Crystal record: NaBe2BO3F2 (R32)

This crystal was derived from KBe2BO3F2 (R32) by replacing K by Na.

Structure relaxed by PBE in the program VASP. Also run on that structure: G0W0@PBE (VASP). Relaxed separately: the machine-learned potential SevenNet-l3i5 and r2SCAN (VASP).

Computing times, on virtual CPUs of a shared Intel Xeon (Granite Rapids) server
Method | k-points | One run
PBE (VASP) | 6×6×6 | not given
r2SCAN (VASP) | 6×6×6 | not given
HSE06@PBE (GPAW) | 4×4×4 | 6.3 min on 2 CPUs
G0W0@PBE (VASP) | 3×3×3 | not given
SevenNet-l3i5 | n/a | under 1 s on 1 CPU
One run is the wall time to compute the 9-atom cell from scratch, at fixed geometry with those k-points, plus any analysis of its bands, orbitals and charges, which differs between methods.

A machine-learned potential finds that this structure, once disturbed, distorts and gains at least 8 meV per atom. The G0W0@PBE gap is rough, as its k-mesh is coarse.

data_NaBe2BO3F2
_symmetry_space_group_name_H-M 'R32'
_symmetry_Int_Tables_number 155
_cell_length_a 4.428
_cell_length_b 4.428
_cell_length_c 17.703
_cell_angle_alpha 90
_cell_angle_beta 90
_cell_angle_gamma 120
loop_
_atom_site_label
_atom_site_fract_x
_atom_site_fract_y
_atom_site_fract_z
Be1 0 0 0.2002
B1 0 0 0.5
O1 0 0.6893 0.5
F1 0 0 0.287
Na1 0 0 0

Na has 6 F at 2.69 Å; Be has 1 F at 1.54 and 3 O at 1.64 Å; B has 3 O at 1.38 Å.

Property | Method and value
Band gap (eV) | PBE gives 5.64, G0W0@PBE gives 8.78, r2SCAN gives 6.97
Formation energy (eV/atom) | PBE gives −2.779, SevenNet-l3i5 gives −2.798, r2SCAN gives −2.996
Volume per atom (Å³) | PBE gives 11.13, SevenNet-l3i5 gives 11.01, r2SCAN gives 9.85
Harmonic-mean electron mass (m_e) | PBE gives 0.606, r2SCAN gives 0.582
Harmonic-mean hole mass (m_e) | r2SCAN gives 2.38
Mean electronic permittivity | PBE gives 2.17

In PBE the gap is direct; the valence edge is mainly O p. Local-orbital PBE in the program GPAW disagrees on the harmonic-mean electron mass, giving 1.950 m_e.

At 0 K, PBE finds it unstable, with imaginary vibration at the zone centre (down to 61i cm⁻¹).